Crystal record: ZrNbTaAu2 (Cmcm)

ZrNbTaAu2 was derived from Nb2VAu2 (I4/mmm) by replacing V by Ta, then replacing 50% of the Nb by Zr in an ordered pattern.

Structure relaxed by r2SCAN in our DFT code. Relaxed separately: the hybrid HSE06 (our DFT code) and PBEsol (our DFT code).

Computing times, on virtual CPUs of a shared AMD EPYC server
Method | k-points | One run
r2SCAN (our DFT code) | 7×7×7 | 1.7 min on 1 CPU
r2SCAN (VASP) | 7×7×7 | not given
PBEsol (our DFT code) | 7×7×7 | 62 s on 1 CPU
r2SCAN+SOC (our DFT code) | 7×7×7 | 89 s on 4 CPUs
HSE06 (our DFT code) | 7×7×7 | 58 s on 12 CPUs
HSE12 (our DFT code) | 7×7×7 | 64 s on 12 CPUs
One run is the wall time to compute the 10-atom cell from scratch, at fixed geometry with those k-points, plus any analysis of its bands, orbitals and charges, which differs between methods.

HSE06 tends to make a metal's bands too wide and its moments too large, so a GGA is often nearer to measurement. The density of states is a broadened average over interpolated bands, and can be 20% or more from the value at the Fermi level itself.

data_ZrNbTaAu2
_symmetry_space_group_name_H-M 'Cmcm'
_symmetry_Int_Tables_number 63
_cell_length_a 4.863
_cell_length_b 15.633
_cell_length_c 4.867
_cell_angle_alpha 90
_cell_angle_beta 90
_cell_angle_gamma 90
loop_
_atom_site_label
_atom_site_fract_x
_atom_site_fract_y
_atom_site_fract_z
Ta1 0 0.2495 0.75
Nb1 0 0.1492 0.25
Zr1 0 0.3557 0.25
Au1 0 0.0489 0.75
Au2 0 0.5515 0.25

Property | Method and value
Formation energy (eV/atom) | r2SCAN gives −0.291, HSE06 gives −0.277, PBEsol gives −0.286
Volume per atom (Å³) | r2SCAN gives 18.50, HSE06 gives 18.41, PBEsol gives 18.03
Bulk modulus (GPa) | PBEsol gives 178
Density of states within 0.4 eV of E_F (states/eV per atom) | r2SCAN gives 0.68, HSE06 gives 0.55, PBEsol gives 0.72
Shear modulus (GPa) | PBEsol gives 64
Debye temperature from elasticity (K) | PBEsol gives 272

It has no band gap in r2SCAN, and the states at the Fermi level are mainly Nb d, Ta d and Zr d. It has none in HSE06 or HSE12 either.

At 0 K, PBEsol finds no imaginary vibration at the zone centre. Its r2SCAN energy of mixing from Nb2TaAu2 and Zr2TaAu2 in the I4/mmm structure is −8 meV/atom.